Relaxed structures: MgHfSc2

In MgHfSc2 at 8 GPa, every Hf atom was replaced by Ti, Mn or Nb. Each began in the structure of MgHfSc2, and the atoms and the lattice relaxed at 8 GPa within its symmetry.

MgTiSc2 (Pmm2), at 8 GPa, relaxed in PBEsol (VASP):
{"group": "Pmm2", "cell": {"a": 2.921, "b": 4.767, "c": 5.464}, "sites": [["Mg", "1d", 0.5, 0.5, 0.184], ["Sc", "1a", 0, 0, 0.9786], ["Sc", "1c", 0.5, 0, 0.5009], ["Ti", "1b", 0, 0.5, 0.6698]]}

MgMnSc2 (Pmm2), at 8 GPa, spin-polarized, relaxed in PBEsol (VASP):
{"group": "Pmm2", "cell": {"a": 2.888, "b": 4.479, "c": 5.43}, "sites": [["Mg", "1d", 0.5, 0.5, 0.1873], ["Mn", "1b", 0, 0.5, 0.6802], ["Sc", "1a", 0, 0, 0.9631], ["Sc", "1c", 0.5, 0, 0.5028]]}

MgNbSc2 (Pmm2), at 8 GPa, relaxed in PBEsol (VASP):
{"group": "Pmm2", "cell": {"a": 2.935, "b": 4.745, "c": 5.464}, "sites": [["Mg", "1d", 0.5, 0.5, 0.1837], ["Nb", "1b", 0, 0.5, 0.6703], ["Sc", "1a", 0, 0, 0.9795], ["Sc", "1c", 0.5, 0, 0.4999]]}
